Relaxed structures: Cd8Se5Te3

In Cd8Se5Te3, one Se atom in 10 (site 1 of 5) was replaced by S or Br. All runs used one cell of 32 atoms, in which the atoms and the lattice relaxed.

S substituting for Se (site 1 of 5) in Cd8Se5Te3 (Cm), 1 in 10, relaxed in PBEsol:
32
Lattice="-1.953 -4.3998 7.3608 1.9527 -4.3995 -7.3607 12.9057 2.2002 7.367" pbc="T T T"
Cd 4.92 -4.399 -4.032
Cd 0.657 -4.389 -2.447
Te 3.351 -4.384 -1.733
Cd 7.49 -4.34 -0.605
Cd 3.916 -6.603 -0.177
Cd 4.018 -2.197 -0.159
S 6.485 -2.198 0.424
Cd -0.143 -6.593 1.28
Cd -0.107 -2.206 1.274
Cd 10.593 -2.202 1.477
Se 2.4 -6.598 1.969
Se 2.44 -2.201 1.954
Te 13.315 -2.209 2.179
Cd 6.602 -2.2 2.998
Cd 6.598 -6.598 3.066
Cd 2.97 -4.4 3.333
Se 9.141 -2.201 3.718
Se 5.501 -4.393 4.075
Se 5.5 -0.006 4.072
Cd 9.545 -4.395 5.18
Cd 9.527 -0.004 5.177
Te 1.386 -4.416 5.623
Te 12.253 -4.397 5.92
Te 12.233 -0.001 5.925
Cd 5.547 -4.459 6.758
Se 8.112 -4.41 7.42
Se 8.101 0.01 7.419
Se 4.528 -2.201 7.773
Cd 8.599 -2.198 8.825
Te 11.334 -2.19 9.529
Se 7.198 -2.198 11.096
Cd 11.596 -2.209 12.269

Br substituting for Se (site 1 of 5) in Cd8Se5Te3 (Cm), 1 in 10, relaxed in PBEsol:
32
Lattice="-1.9807 -4.446 7.436 1.983 -4.4492 -7.4373 12.9722 2.2217 7.4102" pbc="T T T"
Cd 4.951 -4.425 -4.114
Te 3.379 -4.481 -1.79
Cd 7.673 -4.625 -0.742
Cd 3.916 -6.672 -0.156
Cd 3.692 -2.224 -0.246
Br 6.49 -2.227 0.399
Cd -0.183 -6.677 1.283
Cd -0.167 -2.222 1.304
Cd 10.617 -2.223 1.466
Se 2.381 -6.671 1.974
Se 2.401 -2.222 2.012
Te 13.367 -2.231 2.169
Cd 6.738 -6.674 3.108
Cd 2.967 -4.47 3.323
Cd 6.654 -2.226 3.278
Se 9.228 -2.221 3.764
Se 5.514 -4.483 4.058
Se 5.514 0.029 4.061
Cd 13.628 -2.229 4.921
Cd 9.619 -4.445 5.217
Cd 9.628 -0.001 5.221
Te 1.396 -4.413 5.647
Te 12.342 -4.45 5.951
Te 12.354 -0.007 5.966
Cd 5.687 -4.276 6.694
Se 8.189 -4.445 7.48
Se 8.191 0.002 7.48
Se 4.509 -2.225 7.879
Cd 8.66 -2.222 8.906
Te 11.405 -2.227 9.61
Se 7.289 -2.223 11.213
Cd 11.641 -2.226 12.362
